Relaxed structures: ZnCO3

Biaxial strain was applied to ZnCO3 in the (0001) plane. Positive strain is tensile. The atoms and the rest of the lattice relaxed, so that the only stress is the imposed one.

ZnCO3 (R-3c), -0.8% biaxial strain in the (0001) plane, relaxed in r2SCAN:
{"group": "R-3c", "cell": {"a": 4.613, "c": 15.083}, "sites": [["C", "6a", 0, 0, 0.25], ["O", "18e", 0, 0.2783, 0.25], ["Zn", "6b", 0, 0, 0]]}

ZnCO3 (R-3c), -0.8% biaxial strain in the (0001) plane, relaxed in PBEsol:
{"group": "R-3c", "cell": {"a": 4.618, "c": 15.014}, "sites": [["C", "6a", 0, 0, 0.25], ["O", "18e", 0, 0.2789, 0.25], ["Zn", "6b", 0, 0, 0]]}

ZnCO3 (R-3c), +0.8% biaxial strain in the (0001) plane, relaxed in r2SCAN:
{"group": "R-3c", "cell": {"a": 4.688, "c": 14.842}, "sites": [["C", "6a", 0, 0, 0.25], ["O", "18e", 0, 0.2744, 0.25], ["Zn", "6b", 0, 0, 0]]}

ZnCO3 (R-3c), +0.8% biaxial strain in the (0001) plane, relaxed in PBEsol:
{"group": "R-3c", "cell": {"a": 4.692, "c": 14.766}, "sites": [["C", "6a", 0, 0, 0.25], ["O", "18e", 0, 0.275, 0.25], ["Zn", "6b", 0, 0, 0]]}

ZnCO3 (R-3c), +1.6% biaxial strain in the (0001) plane, relaxed in r2SCAN:
{"group": "R-3c", "cell": {"a": 4.725, "c": 14.728}, "sites": [["C", "6a", 0, 0, 0.25], ["O", "18e", 0, 0.2726, 0.25], ["Zn", "6b", 0, 0, 0]]}

ZnCO3 (R-3c), +1.6% biaxial strain in the (0001) plane, relaxed in PBEsol:
{"group": "R-3c", "cell": {"a": 4.73, "c": 14.649}, "sites": [["C", "6a", 0, 0, 0.25], ["O", "18e", 0, 0.2731, 0.25], ["Zn", "6b", 0, 0, 0]]}

ZnCO3 (R-3c), +1.6% biaxial strain in the (0001) plane, other dimensions held, relaxed in r2SCAN:
{"group": "R-3c", "cell": {"a": 4.725, "c": 14.96}, "sites": [["C", "6a", 0, 0, 0.25], ["O", "18e", 0, 0.2728, 0.25], ["Zn", "6b", 0, 0, 0]]}

ZnCO3 (R-3c), +1.6% biaxial strain in the (0001) plane, other dimensions held, relaxed in PBEsol:
{"group": "R-3c", "cell": {"a": 4.73, "c": 14.888}, "sites": [["C", "6a", 0, 0, 0.25], ["O", "18e", 0, 0.2734, 0.25], ["Zn", "6b", 0, 0, 0]]}
